Relaxed structures from a DFT study of H on N's site in BN (F-43m)

They can include metastable forms and reference structures, such as a clean host or a free molecule. Learned potentials proposed many of the starting structures, and made any amorphous part.

A periodic cell (B64HN63, charge +2), relaxed in DD-RSH-CAM:
128
Lattice="-7.2194 0 7.2194 0 7.2194 7.2194 -7.2194 7.2194 0" pbc="T T T"
B -1.825 3.63 1.823
B -3.588 5.392 1.822
B -5.273 7.073 1.943
B -0.15 1.95 1.951
N -2.709 2.709 2.709
N -4.509 4.508 2.708
N -6.312 6.323 2.699
N -8.113 8.124 2.699
B -1.825 1.823 3.631
B -3.607 3.611 3.612
B -0.018 3.63 3.631
B -9.023 5.413 3.609
B -5.396 5.393 3.63
B -1.805 5.413 3.614
B -7.212 7.224 3.624
B -3.588 7.199 3.631
B -5.421 9.017 3.622
N -4.509 2.708 4.509
N -6.315 4.511 4.51
N -2.706 4.511 4.512
N -8.118 6.319 4.507
N -4.509 6.313 4.513
N -9.926 8.121 4.51
N -6.316 8.12 4.512
N -8.123 9.929 4.514
B -3.589 1.82 5.395
B -9.023 3.608 5.415
B -5.397 3.628 5.395
B -1.805 3.612 5.415
B -10.828 5.413 5.415
B -7.217 5.416 5.418
B -3.606 5.412 5.414
B -0.014 5.397 5.399
B -9.02 7.219 5.418
B -5.413 7.218 5.423
B -1.82 7.202 5.399
B -7.219 9.023 5.424
B -3.612 9.022 5.418
B -5.415 10.824 5.418
N -6.312 2.7 6.322
N -8.117 4.507 6.319
N -4.508 4.513 6.313
N -9.93 6.319 6.319
N -6.316 6.315 6.316
N -2.708 6.314 6.314
N -11.736 8.124 6.321
N -8.121 8.12 6.316
N -4.511 8.12 6.316
N -9.924 9.928 6.314
N -6.316 9.925 6.315
N -8.122 11.729 6.315
B -5.281 1.935 7.081
B -0.112 7.104 7.103
B -7.212 3.622 7.226
B -3.59 3.628 7.202
B -9.021 5.416 7.221
B -5.413 5.421 7.22
B -1.819 5.398 7.203
B -10.815 7.224 7.226
B -7.216 7.22 7.222
B -3.616 7.218 7.22
B -9.016 9.023 7.22
B -5.416 9.021 7.222
B -1.816 9.016 7.225
B -7.218 10.819 7.22
B -3.612 10.825 7.22
B -5.42 12.62 7.224
N -8.115 2.701 8.126
N -9.925 4.51 8.123
N -6.316 4.512 8.121
N -11.735 6.32 8.125
N -8.121 6.315 8.12
N -4.511 6.315 8.12
H -13.555 8.08 8.064
N -9.924 8.12 8.12
N -6.316 8.12 8.121
N -2.708 8.121 8.121
N -11.742 9.914 8.117
N -8.122 9.925 8.121
N -4.511 9.925 8.12
N -9.925 11.731 8.12
N -6.316 11.729 8.12
N -8.111 13.544 8.119
B -5.42 3.621 9.018
B -7.219 5.422 9.025
B -3.612 5.416 9.024
B -9.015 7.218 9.025
B -5.415 7.22 9.023
B -1.816 7.223 9.018
B -10.816 9.016 9.018
B -7.216 9.021 9.023
B -3.617 9.023 9.025
B -9.021 10.825 9.024
B -5.414 10.819 9.024
B -7.213 12.62 9.019
N -8.123 4.514 9.928
N -9.923 6.314 9.928
N -6.316 6.315 9.925
N -11.741 8.116 9.915
N -8.121 8.12 9.925
N -4.511 8.121 9.925
N -13.542 9.915 9.915
N -9.93 9.92 9.921
N -6.315 9.925 9.925
N -11.736 11.726 9.921
N -8.117 11.733 9.922
N -9.922 13.539 9.921
B -5.415 5.416 10.826
B -7.218 7.218 10.821
B -3.612 7.218 10.826
B -9.02 9.022 10.826
B -5.414 9.022 10.822
B -10.829 10.826 10.828
B -7.218 10.824 10.826
N -8.122 6.315 11.728
N -9.925 8.12 11.73
N -6.316 8.12 11.729
N -11.735 9.921 11.725
N -8.117 9.922 11.734
N -13.537 11.73 11.73
N -9.926 11.729 11.729
N -11.734 13.538 11.734
B -5.419 7.222 12.622
B -7.213 9.017 12.622
N -8.113 8.119 13.542
N -9.922 9.921 13.539
N -11.734 11.734 13.538
N -13.538 13.541 13.541

A periodic cell (B64HN63, charge +1, net moment 1 μB), relaxed in DD-RSH-CAM:
128
Lattice="-7.2194 0 7.2194 0 7.2194 7.2194 -7.2194 7.2194 0" pbc="T T T"
B -5.408 5.407 0.013
B -1.823 3.624 1.805
B -7.204 5.407 1.808
B -3.594 5.394 1.805
B -0.124 1.927 1.877
B -5.326 7.125 1.876
N -2.709 2.705 2.703
N -4.507 4.502 2.707
N -6.304 6.29 2.723
N -8.111 8.121 2.683
B -1.815 1.812 3.615
B -3.611 3.607 3.607
B -0.01 3.618 3.615
B -5.41 5.397 3.62
B -1.806 5.411 3.607
B -7.205 7.212 3.606
B -3.596 7.21 3.619
B -5.412 9.007 3.606
N -4.513 2.705 4.508
N -6.319 4.506 4.51
N -2.707 4.507 4.508
N -8.123 6.319 4.502
N -4.508 6.309 4.511
N -9.929 8.119 4.506
N -6.316 8.117 4.504
N -8.123 9.925 4.505
B -3.601 1.812 5.401
B -5.41 3.625 5.394
B -1.806 3.607 5.409
B -7.221 5.416 5.41
B -3.611 5.411 5.409
B -0.011 5.401 5.401
B -9.024 7.218 5.412
B -5.414 7.214 5.412
B -1.824 7.21 5.394
B -7.219 9.019 5.413
B -3.614 9.022 5.411
B -5.416 10.824 5.412
N -6.324 2.713 6.305
N -8.125 4.513 6.309
N -4.512 4.51 6.311
N -9.931 6.319 6.311
N -6.319 6.315 6.311
N -2.71 6.313 6.31
N -11.752 8.121 6.328
N -8.123 8.12 6.311
N -4.515 8.119 6.31
N -9.928 9.925 6.311
N -6.318 9.924 6.31
N -8.123 11.728 6.312
B -5.328 1.932 7.095
B -0.132 7.123 7.092
B -7.225 3.624 7.214
B -3.601 3.618 7.205
B -9.026 5.415 7.216
B -5.417 5.418 7.214
B -1.818 5.401 7.204
B -10.826 7.21 7.232
B -7.221 7.218 7.216
B -3.617 7.219 7.214
B -9.023 9.02 7.218
B -5.417 9.021 7.216
B -1.822 9.026 7.215
B -7.218 10.822 7.218
B -3.614 10.827 7.216
N -8.135 2.718 8.11
N -9.924 4.506 8.117
N -6.321 4.513 8.114
N -11.703 6.284 8.129
N -8.124 6.315 8.116
N -4.515 6.316 8.115
N -9.928 8.117 8.119
N -6.319 8.12 8.116
N -2.711 8.122 8.114
N -11.75 9.914 8.118
N -8.124 9.924 8.116
N -4.514 9.925 8.116
N -9.928 11.73 8.117
N -6.316 11.729 8.118
N -8.111 13.55 8.117
H -13.248 7.823 8.363
B -5.425 3.614 9.015
B -7.223 5.418 9.02
B -3.614 5.417 9.02
B -9.023 7.214 9.024
B -5.418 7.219 9.019
B -1.811 7.226 9.014
B -10.827 9.006 9.026
B -7.22 9.021 9.02
B -3.617 9.024 9.02
B -9.024 10.824 9.021
B -5.413 10.823 9.024
N -8.124 4.51 9.922
N -9.921 6.308 9.926
N -6.319 6.316 9.92
N -11.71 8.105 9.941
N -8.123 8.12 9.921
N -4.514 8.121 9.921
N -13.541 9.914 9.904
N -9.932 9.924 9.918
N -6.318 9.924 9.921
N -11.737 11.728 9.917
N -8.123 11.732 9.917
N -9.926 13.539 9.917
B -5.418 5.416 10.823
B -7.222 7.218 10.82
B -3.615 7.218 10.823
B -9.026 9.022 10.822
B -5.417 9.023 10.821
B -10.833 10.827 10.823
B -7.221 10.827 10.823
B -9.026 12.634 10.823
N -8.123 6.314 11.727
N -9.925 8.119 11.729
N -6.321 8.122 11.726
N -11.736 9.923 11.721
N -8.124 9.925 11.725
N -13.538 11.731 11.727
N -9.931 11.732 11.723
N -11.738 13.539 11.73
B -5.424 7.225 12.627
B -7.222 9.025 12.616
B -9.029 10.83 12.627
B -10.832 12.633 12.631
N -8.128 8.125 13.526
N -9.929 9.926 13.529
N -11.737 11.732 13.531
N -13.54 13.552 13.547

A periodic cell (B64HN63), relaxed in DD-RSH-CAM:
128
Lattice="-7.2194 0 7.2194 0 7.2194 7.2194 -7.2194 7.2194 0" pbc="T T T"
B -5.405 5.424 0.022
B -1.8 0.011 1.795
B -5.411 3.609 1.808
B -7.198 5.425 1.813
B -3.58 5.384 1.81
B -5.286 7.082 1.921
N -2.704 2.704 2.703
N -4.5 4.494 2.717
N -8.098 8.121 2.664
N -6.29 6.262 2.756
B -1.798 1.807 3.6
B -3.606 3.601 3.613
B -5.409 5.388 3.636
B -1.796 5.41 3.613
B -7.198 7.212 3.596
B -3.586 7.213 3.633
B -5.41 9.003 3.594
N -4.515 2.704 4.514
N -6.319 4.505 4.516
N -2.702 4.506 4.515
N -8.125 6.325 4.5
N -4.501 6.306 4.525
N -9.93 8.123 4.508
N -6.314 8.119 4.503
N -8.118 9.924 4.505
B -5.426 0.011 5.422
B -3.618 1.807 5.421
B -5.422 3.62 5.404
B -7.224 5.422 5.407
B -3.606 5.41 5.421
B -0.003 5.423 5.42
B -9.028 7.222 5.411
B -5.412 7.216 5.413
B -7.217 9.022 5.41
B -9.023 10.828 5.415
N -6.34 2.738 6.285
N -8.134 4.527 6.303
N -4.515 4.509 6.317
N -9.935 6.325 6.312
N -6.32 6.319 6.311
N -2.705 6.32 6.317
N -11.773 8.121 6.342
N -8.125 8.123 6.312
N -4.515 8.124 6.311
N -9.932 9.924 6.318
N -6.318 9.928 6.312
N -8.118 11.737 6.319
B -5.47 1.879 7.156
B -7.238 3.632 7.202
B -3.618 3.606 7.215
B -9.031 5.421 7.215
B -5.419 5.417 7.216
B -1.8 5.423 7.215
B -10.84 7.21 7.242
B -7.223 7.221 7.216
B -3.613 7.224 7.217
B -9.029 9.022 7.221
B -5.417 9.026 7.216
B -7.217 10.831 7.222
N -8.153 2.739 8.096
N -9.918 4.504 8.119
N -6.325 4.517 8.112
N -11.672 6.256 8.146
N -8.125 6.319 8.117
N -4.516 6.321 8.116
N -9.932 8.118 8.123
N -6.32 8.124 8.117
N -2.712 8.13 8.112
N -11.772 9.906 8.122
N -8.125 9.928 8.118
N -4.515 9.929 8.117
N -9.929 11.735 8.119
N -6.314 11.735 8.122
N -8.098 13.576 8.123
H -13.143 7.698 8.473
B -7.282 1.87 8.96
B -9.033 3.618 9.016
B -5.426 3.607 9.015
B -7.222 5.418 9.02
B -3.614 5.42 9.021
B -9.025 7.216 9.027
B -5.418 7.223 9.021
B -10.842 9.003 9.03
B -7.222 9.027 9.022
B -3.612 9.027 9.02
B -9.028 10.832 9.021
N -8.119 4.508 9.921
N -9.909 6.305 9.936
N -6.321 6.321 9.921
N -8.125 8.124 9.922
N -4.515 8.126 9.922
N -13.538 9.905 9.885
N -9.937 9.929 9.916
N -6.32 9.929 9.923
N -11.74 11.734 9.917
N -8.125 11.74 9.916
N -9.928 13.545 9.917
N -11.683 8.095 9.971
B -7.221 3.605 10.82
B -5.419 5.42 10.826
B -7.221 7.224 10.826
B -3.615 7.223 10.826
B -9.032 9.029 10.822
B -5.419 9.026 10.827
B -10.838 10.832 10.82
B -7.224 10.835 10.822
B -9.028 12.641 10.82
N -8.119 6.321 11.733
N -9.921 8.124 11.734
N -6.325 8.13 11.726
N -11.74 9.928 11.719
N -8.134 9.938 11.716
N -13.538 11.735 11.728
N -9.936 11.74 11.72
N -11.74 13.545 11.73
B -9.035 7.226 12.623
B -10.837 9.028 12.626
B -7.237 9.042 12.612
B -12.637 10.831 12.629
B -9.037 10.841 12.622
B -10.837 12.641 12.631
N -8.152 8.145 13.505
N -9.941 9.938 13.522
N -11.74 11.739 13.531
N -13.537 13.577 13.561
B -7.292 7.273 14.375
B -9.046 9.043 14.421
B -10.835 10.835 14.434

A periodic cell (B64HN63, charge -1, net moment 1 μB), relaxed in DD-RSH-CAM:
128
Lattice="-7.2194 0 7.2194 0 7.2194 7.2194 -7.2194 7.2194 0" pbc="T T T"
B -0.14 1.858 1.835
B -1.85 3.634 1.805
B -3.625 5.407 1.804
B -5.403 7.134 1.799
N -2.741 2.719 2.716
N -4.536 4.515 2.712
N -6.34 6.298 2.729
N -8.198 8.138 2.755
B -1.848 1.809 3.631
B -3.636 3.617 3.615
B -0.028 3.613 3.61
B -5.439 5.414 3.623
B -1.825 5.43 3.622
B -7.255 7.228 3.608
B -3.632 7.225 3.616
B -5.455 9.021 3.593
N -4.537 2.715 4.514
N -6.342 4.518 4.517
N -2.728 4.523 4.52
N -8.151 6.318 4.513
N -4.532 6.323 4.52
N -9.96 8.125 4.52
N -6.346 8.125 4.509
N -8.152 9.938 4.522
B -3.627 1.808 5.408
B -5.44 3.625 5.413
B -1.825 3.625 5.428
B -7.249 5.419 5.416
B -3.617 5.433 5.429
B -0.01 5.396 5.393
B -9.051 7.22 5.414
B -5.437 7.228 5.417
B -7.246 9.029 5.415
B -3.633 9.029 5.411
B -5.437 10.821 5.405
N -6.343 2.729 6.302
N -8.151 4.517 6.313
N -4.532 4.524 6.32
N -9.951 6.316 6.311
N -6.341 6.321 6.317
N -2.713 6.336 6.332
N -11.74 8.117 6.291
N -8.148 8.125 6.317
N -4.536 8.127 6.318
N -9.952 9.934 6.32
N -6.342 9.929 6.314
N -8.132 11.744 6.323
B -5.402 1.826 7.135
B -7.258 3.613 7.228
B -3.63 3.622 7.222
B -9.051 5.416 7.218
B -5.438 5.42 7.226
B -10.851 7.213 7.216
B -7.244 7.222 7.22
B -3.618 7.23 7.228
B -9.05 9.029 7.221
B -5.438 9.029 7.219
B -7.241 10.837 7.225
B -3.634 10.828 7.212
B -5.421 12.611 7.211
B -9.005 12.683 7.251
N -8.202 2.763 8.13
N -9.959 4.522 8.12
N -6.346 4.516 8.121
N -11.728 6.282 8.114
N -8.148 6.321 8.12
N -4.535 6.322 8.123
B -13.721 8.086 8.135
N -9.954 8.122 8.118
N -6.342 8.125 8.12
N -2.729 8.13 8.126
N -11.768 9.917 8.114
N -8.148 9.929 8.123
N -4.537 9.93 8.12
N -9.952 11.733 8.126
N -6.339 11.733 8.12
N -8.155 13.521 8.212
B -5.457 3.6 9.023
B -7.247 5.418 9.027
B -3.633 5.415 9.028
B -9.05 7.223 9.027
B -5.438 7.222 9.026
B -10.867 9.018 9.02
B -7.243 9.029 9.027
B -3.629 9.027 9.024
B -9.052 10.835 9.03
B -5.441 10.833 9.025
B -7.26 12.649 9.034
B -9.035 14.433 9.031
N -8.153 4.527 9.933
N -9.951 6.323 9.929
N -6.342 6.319 9.924
N -11.764 8.112 9.913
N -8.148 8.127 9.924
N -4.537 8.125 9.925
N -13.584 9.939 9.933
N -9.959 9.923 9.918
N -6.341 9.93 9.927
N -11.763 11.725 9.917
N -8.148 11.72 9.939
N -9.967 13.537 9.937
B -5.438 5.408 10.819
B -7.241 7.226 10.834
B -3.634 7.216 10.827
B -9.053 9.031 10.833
B -5.441 9.027 10.831
B -10.859 10.825 10.822
B -7.252 10.833 10.831
B -9.056 12.632 10.826
N -8.133 6.327 11.738
N -9.954 8.129 11.726
N -6.339 8.124 11.728
N -11.762 9.922 11.718
N -8.148 9.944 11.716
N -13.56 11.721 11.717
N -9.956 11.73 11.725
N -11.749 13.531 11.715
B -5.421 7.213 12.607
B -7.265 9.031 12.647
B -9.056 10.828 12.63
B -10.851 12.627 12.626
B -9.011 7.257 12.674
N -8.164 8.212 13.507
N -9.967 9.941 13.53
N -11.75 11.719 13.526
N -13.481 13.464 13.458
H -14.156 14.019 13.991
B -9.034 9.029 14.425

A periodic cell (B64HN63, charge -2), relaxed in DD-RSH-CAM:
128
Lattice="-7.2194 0 7.2194 0 7.2194 7.2194 -7.2194 7.2194 0" pbc="T T T"
B -0.102 1.835 1.835
B -1.839 3.62 1.796
B -3.628 5.408 1.8
B -5.438 7.143 1.826
N -2.736 2.713 2.709
N -4.536 4.51 2.709
N -6.343 6.278 2.746
N -8.188 8.129 2.744
B -1.839 1.799 3.619
B -3.635 3.613 3.61
B -0.022 3.615 3.613
B -5.45 5.41 3.621
B -1.825 5.428 3.619
B -7.251 7.22 3.601
B -3.635 7.232 3.617
B -5.448 9.023 3.598
N -4.535 2.714 4.505
N -6.345 4.516 4.513
N -2.728 4.521 4.517
N -8.154 6.316 4.514
N -4.534 6.321 4.52
N -9.954 8.123 4.512
N -6.346 8.123 4.511
N -8.149 9.935 4.519
B -3.628 1.803 5.405
B -5.449 3.624 5.407
B -1.825 3.622 5.426
B -7.252 5.415 5.413
B -3.621 5.431 5.428
B -0.012 5.409 5.406
B -9.054 7.218 5.412
B -5.438 7.225 5.414
B -7.246 9.027 5.413
B -3.632 9.031 5.412
B -5.438 10.827 5.41
N -6.343 2.749 6.273
N -8.153 4.516 6.312
N -4.534 4.524 6.316
N -9.954 6.316 6.312
N -6.344 6.319 6.316
N -2.719 6.333 6.329
N -11.728 8.126 6.272
N -8.15 8.123 6.317
N -4.538 8.126 6.317
N -9.95 9.934 6.316
N -6.343 9.928 6.315
N -8.135 11.741 6.323
B -5.441 1.823 7.134
B -7.251 3.601 7.218
B -3.636 3.617 7.229
B -9.054 5.413 7.216
B -5.438 5.416 7.223
B -10.868 7.219 7.217
B -7.246 7.22 7.218
B -3.618 7.227 7.225
B -9.056 9.029 7.221
B -5.437 9.027 7.218
B -7.243 10.839 7.225
B -3.633 10.829 7.21
B -5.425 12.624 7.223
B -9.014 12.675 7.262
N -8.187 2.747 8.125
N -9.955 4.516 8.119
N -6.345 4.514 8.119
N -11.728 6.278 8.123
N -8.15 6.32 8.119
N -4.537 6.32 8.123
N -9.959 8.123 8.119
N -6.344 8.123 8.119
N -2.729 8.124 8.121
N -11.754 9.937 8.112
N -8.151 9.928 8.123
N -4.537 9.928 8.118
N -9.96 11.728 8.124
N -6.341 11.731 8.121
B -13.522 8.189 8.187
N -8.182 13.49 8.205
B -5.449 3.598 9.021
B -7.246 5.414 9.024
B -3.632 5.413 9.029
B -9.055 7.223 9.026
B -5.437 7.22 9.025
B -10.876 9.022 9.021
B -7.247 9.029 9.027
B -3.625 9.022 9.019
B -9.059 10.835 9.031
B -5.443 10.833 9.024
B -7.272 12.653 9.028
B -9.023 14.42 9.016
N -8.15 4.523 9.93
N -9.95 6.321 9.929
N -6.342 6.318 9.923
N -11.752 8.115 9.936
N -8.151 8.127 9.923
N -4.537 8.123 9.923
N -13.574 9.948 9.945
N -9.962 9.924 9.921
N -6.345 9.929 9.925
N -11.764 11.729 9.922
N -8.155 11.715 9.941
N -9.97 13.534 9.94
B -5.438 5.411 10.824
B -7.242 7.227 10.835
B -3.634 7.213 10.826
B -9.059 9.033 10.833
B -5.442 9.026 10.83
B -10.862 10.826 10.825
B -7.26 10.833 10.831
B -9.059 12.631 10.826
N -8.135 6.327 11.736
N -9.96 8.128 11.724
N -6.341 8.125 11.724
N -11.763 9.926 11.726
N -8.155 9.945 11.712
N -13.561 11.73 11.726
N -9.961 11.731 11.728
N -11.753 13.533 11.718
B -5.422 7.224 12.617
B -7.273 9.029 12.649
B -9.058 10.828 12.629
B -10.856 12.63 12.629
B -9.016 7.265 12.671
N -8.185 8.208 13.483
N -9.97 9.943 13.53
N -11.754 11.724 13.53
N -13.49 13.485 13.477
H -14.167 14.051 14.018
B -9.022 9.015 14.418

A periodic cell (B64HN63, charge -4), relaxed in DD-RSH-CAM:
128
Lattice="-7.2194 0 7.2194 0 7.2194 7.2194 -7.2194 7.2194 0" pbc="T T T"
B -3.598 1.8 1.802
B -0.007 1.812 1.816
B -5.412 3.614 1.802
B -7.215 5.432 1.801
B -8.999 7.216 1.801
B -5.399 7.206 1.815
N -2.706 2.704 2.701
N -4.508 4.505 2.7
N -6.309 6.282 2.733
N -8.149 8.122 2.734
B -5.41 1.801 3.625
B -7.221 3.615 3.613
B -3.617 3.595 3.612
B -9.016 5.415 3.603
B -5.43 5.409 3.608
B -10.816 7.21 3.612
B -7.215 7.216 3.585
B -9.021 9.001 3.609
N -4.513 2.699 4.505
N -6.313 4.526 4.49
N -2.706 4.505 4.508
N -8.115 6.316 4.503
N -4.508 6.314 4.51
N -9.905 8.117 4.489
N -6.312 8.119 4.505
N -8.117 9.924 4.51
B -7.193 1.834 5.443
B -9.012 3.614 5.404
B -5.454 3.576 5.44
B -10.817 5.419 5.404
B -7.221 5.406 5.402
B -3.616 5.403 5.421
B -12.597 7.238 5.443
B -9.025 7.21 5.402
B -5.412 7.216 5.403
B -10.854 8.977 5.439
B -7.216 9.019 5.403
B -9.028 10.814 5.422
N -6.412 2.809 6.205
N -11.622 8.018 6.205
N -8.135 4.531 6.305
N -4.513 4.509 6.317
N -9.899 6.296 6.305
N -6.312 6.316 6.309
N -2.707 6.313 6.311
N -8.114 8.118 6.309
N -4.507 8.121 6.312
N -9.923 9.918 6.317
N -6.31 9.925 6.31
N -8.117 11.723 6.311
B -8.991 1.802 7.213
B -10.818 3.613 7.207
B -7.192 3.572 7.183
B -12.628 5.441 7.214
B -9.02 5.411 7.196
B -5.41 5.392 7.216
B -10.859 7.239 7.183
B -7.217 7.213 7.21
B -3.597 7.215 7.218
B -0.012 7.2 7.202
B -9.039 9.021 7.216
B -5.408 9.024 7.213
B -7.216 10.834 7.219
B -9.022 12.627 7.234
B -10.852 10.799 7.26
H -12.916 8.739 7.498
N -8.147 2.733 8.114
N -9.921 4.509 8.112
N -6.306 4.509 8.111
N -11.697 6.285 8.114
N -8.115 6.316 8.112
N -4.505 6.316 8.117
B -13.562 8.089 8.142
N -9.922 8.125 8.111
N -6.31 8.12 8.114
N -2.701 8.119 8.116
N -8.115 9.925 8.117
N -4.507 9.924 8.113
N -9.905 11.746 8.117
N -6.311 11.731 8.115
N -8.15 13.5 8.111
N -11.619 10.031 8.219
B -9.016 3.606 9.001
B -10.825 5.414 9.001
B -7.205 5.4 9.01
B -9.03 7.226 9.01
B -5.405 7.213 9.023
B -7.217 9.027 9.023
B -10.856 9.056 9
B -12.594 10.793 9
B -9.024 10.836 9.028
B -10.815 12.626 9.028
N -8.116 4.513 9.92
N -9.919 6.316 9.919
N -6.308 6.315 9.918
N -8.115 8.123 9.918
N -4.505 8.118 9.918
N -9.899 9.931 9.94
N -6.313 9.925 9.919
N -8.115 11.732 9.92
N -11.72 11.752 9.94
N -9.918 13.536 9.92
N -11.695 8.121 9.952
N -13.529 9.954 9.952
B -9.018 5.414 10.822
B -10.824 7.235 10.824
B -7.205 7.225 10.834
B -12.627 9.023 10.798
B -9.02 9.041 10.825
B -14.415 10.826 10.823
B -10.816 10.834 10.819
B -12.609 12.63 10.826
N -8.117 6.315 11.72
N -9.921 8.123 11.725
N -6.309 8.123 11.724
N -11.721 9.928 11.728
N -8.135 9.929 11.704
N -13.528 11.729 11.726
N -9.918 11.732 11.723
N -11.721 13.515 11.704
B -9.019 7.234 12.629
B -10.819 9.029 12.625
B -12.62 10.832 12.624
B -14.416 12.632 12.629
N -8.148 8.12 13.497
N -9.924 9.928 13.525
N -11.722 11.727 13.526
N -13.53 13.502 13.498

A periodic cell (B64HN63, charge -3, net moment 1 μB), relaxed in DD-RSH-CAM:
128
Lattice="-7.2194 0 7.2194 0 7.2194 7.2194 -7.2194 7.2194 0" pbc="T T T"
B -0.074 1.805 1.806
B -1.835 3.613 1.79
B -3.632 5.411 1.793
B -5.441 7.171 1.812
N -2.736 2.709 2.706
N -4.538 4.51 2.707
N -6.346 6.282 2.74
N -8.185 8.122 2.738
B -1.834 1.793 3.611
B -3.636 3.611 3.607
B -0.016 3.613 3.611
B -5.456 5.412 3.613
B -1.821 5.428 3.62
B -7.252 7.217 3.591
B -3.638 7.235 3.611
B -5.448 9.021 3.588
N -4.537 2.711 4.504
N -6.347 4.514 4.51
N -2.729 4.519 4.514
N -8.155 6.312 4.512
N -4.538 6.319 4.515
N -9.954 8.121 4.509
N -6.347 8.121 4.508
N -8.148 9.932 4.515
B -3.63 1.797 5.408
B -5.455 3.617 5.409
B -1.821 3.624 5.425
B -7.254 5.411 5.41
B -3.626 5.43 5.426
B -0.003 5.446 5.443
B -9.055 7.214 5.408
B -5.441 7.223 5.409
B -7.246 9.026 5.408
B -3.635 9.031 5.406
B -5.439 10.831 5.407
N -6.345 2.744 6.275
N -8.154 4.514 6.31
N -4.537 4.521 6.315
N -9.952 6.314 6.309
N -6.346 6.318 6.314
N -2.729 6.329 6.325
N -11.723 8.123 6.273
N -8.15 8.121 6.314
N -4.542 8.124 6.314
N -9.948 9.932 6.314
N -6.345 9.926 6.313
N -8.14 11.742 6.325
B -5.441 1.813 7.164
B -7.25 3.59 7.216
B -3.638 3.613 7.232
B -9.055 5.41 7.212
B -5.441 5.411 7.221
H -13.901 7.164 7.151
B -10.873 7.219 7.216
B -7.249 7.218 7.216
B -3.62 7.224 7.223
B -9.057 9.028 7.22
B -5.44 9.027 7.215
B -7.245 10.845 7.222
B -3.635 10.828 7.205
B -9.021 12.672 7.266
N -8.185 2.741 8.118
N -9.953 4.514 8.117
N -6.347 4.512 8.117
N -11.724 6.28 8.118
N -8.15 6.318 8.117
N -4.542 6.317 8.121
B -13.562 8.119 8.114
N -9.957 8.122 8.117
N -6.346 8.121 8.117
N -2.734 8.12 8.118
N -11.746 9.944 8.11
N -8.152 9.927 8.121
N -4.541 9.926 8.116
N -9.969 11.72 8.122
N -6.344 11.731 8.116
N -8.224 13.46 8.216
B -5.449 3.589 9.019
B -7.246 5.41 9.024
B -3.636 5.407 9.029
B -9.057 7.222 9.025
B -5.439 7.217 9.025
B -10.881 9.021 9.019
B -7.25 9.029 9.026
B -3.627 9.019 9.015
B -9.063 10.834 9.03
B -5.447 10.837 9.018
B -7.279 12.66 9.016
B -9.025 14.41 9.01
N -8.149 4.519 9.927
N -9.949 6.319 9.927
N -6.344 6.317 9.922
N -11.745 8.114 9.941
N -8.151 8.125 9.922
N -4.54 8.12 9.922
N -13.574 9.944 9.941
N -9.963 9.923 9.92
N -6.347 9.928 9.922
N -11.767 11.727 9.922
N -8.157 11.711 9.941
N -9.977 13.53 9.941
B -5.439 5.408 10.829
B -7.244 7.225 10.843
B -3.635 7.206 10.826
B -9.062 9.031 10.832
B -5.447 9.021 10.833
B -10.864 10.825 10.823
B -7.264 10.831 10.829
B -9.061 12.627 10.822
N -8.14 6.33 11.737
N -9.969 8.127 11.716
N -6.343 8.122 11.726
N -11.765 9.926 11.723
N -8.157 9.944 11.707
N -13.562 11.73 11.726
N -9.96 11.728 11.725
N -11.746 13.531 11.711
B -5.43 7.203 12.633
B -9.06 10.823 12.627
B -10.858 12.627 12.626
B -9.021 7.268 12.669
B -7.279 9.017 12.657
N -8.225 8.219 13.455
N -9.977 9.945 13.527
N -11.746 11.716 13.527
N -13.467 13.478 13.473
B -9.023 9.009 14.41
B -12.65 12.638 14.421
